Relaxed structures: AgCuZnSiTe4

In AgCuZnSiTe4, every Te atom was replaced by S or Se. Each began in the structure of AgCuZnSiTe4, and the atoms and the lattice relaxed within its symmetry.

AgCuZnSiTe4 (I-4), relaxed in rSCAN (VASP):
{"group": "I-4", "cell": {"a": 6.074, "c": 12.241}, "sites": [["Ag", "2a", 0, 0, 0], ["Cu", "2b", 0, 0, 0.5], ["Si", "2c", 0, 0.5, 0.25], ["Te", "8g", 0.2275, 0.2468, 0.3733], ["Zn", "2d", 0, 0.5, 0.75]]}

AgCuZnSiTe4 (I-4), relaxed in HSE03+SOC (our DFT code):
{"group": "I-4", "cell": {"a": 6.088, "c": 12.356}, "sites": [["Ag", "2a", 0, 0, 0], ["Cu", "2b", 0, 0, 0.5], ["Si", "2c", 0, 0.5, 0.25], ["Te", "8g", 0.2265, 0.2496, 0.372], ["Zn", "2d", 0, 0.5, 0.75]]}

AgCuZnSiS4 (I-4), relaxed in LDA (VASP):
{"group": "I-4", "cell": {"a": 5.225, "c": 10.75}, "sites": [["Ag", "2a", 0, 0, 0], ["Cu", "2b", 0, 0, 0.5], ["S", "8g", 0.2185, 0.2487, 0.367], ["Si", "2c", 0, 0.5, 0.25], ["Zn", "2d", 0, 0.5, 0.75]]}

AgCuZnSiS4 (I-4), relaxed in SOGGA11 (VASP):
{"group": "I-4", "cell": {"a": 5.314, "c": 11.152}, "sites": [["Ag", "2a", 0, 0, 0], ["Cu", "2b", 0, 0, 0.5], ["S", "8g", 0.212, 0.2529, 0.3633], ["Si", "2c", 0, 0.5, 0.25], ["Zn", "2d", 0, 0.5, 0.75]]}

AgCuZnSiS4 (I-4), relaxed in rSCAN (VASP):
{"group": "I-4", "cell": {"a": 5.281, "c": 11.014}, "sites": [["Ag", "2a", 0, 0, 0], ["Cu", "2b", 0, 0, 0.5], ["S", "8g", 0.2148, 0.251, 0.3643], ["Si", "2c", 0, 0.5, 0.25], ["Zn", "2d", 0, 0.5, 0.75]]}

AgCuZnSiS4 (I-4), relaxed in HSE03+SOC (our DFT code):
{"group": "I-4", "cell": {"a": 5.31, "c": 11.163}, "sites": [["Ag", "2a", 0, 0, 0], ["Cu", "2b", 0, 0, 0.5], ["S", "8g", 0.2149, 0.2537, 0.3631], ["Si", "2c", 0, 0.5, 0.25], ["Zn", "2d", 0, 0.5, 0.75]]}

AgCuZnSiSe4 (I-4), relaxed in LDA (VASP):
{"group": "I-4", "cell": {"a": 5.525, "c": 11.284}, "sites": [["Ag", "2a", 0, 0, 0], ["Cu", "2b", 0, 0, 0.5], ["Se", "8g", 0.2235, 0.2469, 0.3702], ["Si", "2c", 0, 0.5, 0.25], ["Zn", "2d", 0, 0.5, 0.75]]}

AgCuZnSiSe4 (I-4), relaxed in SOGGA11 (VASP):
{"group": "I-4", "cell": {"a": 5.617, "c": 11.694}, "sites": [["Ag", "2a", 0, 0, 0], ["Cu", "2b", 0, 0, 0.5], ["Se", "8g", 0.2169, 0.2508, 0.3663], ["Si", "2c", 0, 0.5, 0.25], ["Zn", "2d", 0, 0.5, 0.75]]}

AgCuZnSiSe4 (I-4), relaxed in rSCAN (VASP):
{"group": "I-4", "cell": {"a": 5.589, "c": 11.561}, "sites": [["Ag", "2a", 0, 0, 0], ["Cu", "2b", 0, 0, 0.5], ["Se", "8g", 0.2199, 0.2493, 0.3675], ["Si", "2c", 0, 0.5, 0.25], ["Zn", "2d", 0, 0.5, 0.75]]}

AgCuZnSiSe4 (I-4), relaxed in HSE03+SOC (our DFT code):
{"group": "I-4", "cell": {"a": 5.609, "c": 11.699}, "sites": [["Ag", "2a", 0, 0, 0], ["Cu", "2b", 0, 0, 0.5], ["Se", "8g", 0.2196, 0.2521, 0.3663], ["Si", "2c", 0, 0.5, 0.25], ["Zn", "2d", 0, 0.5, 0.75]]}
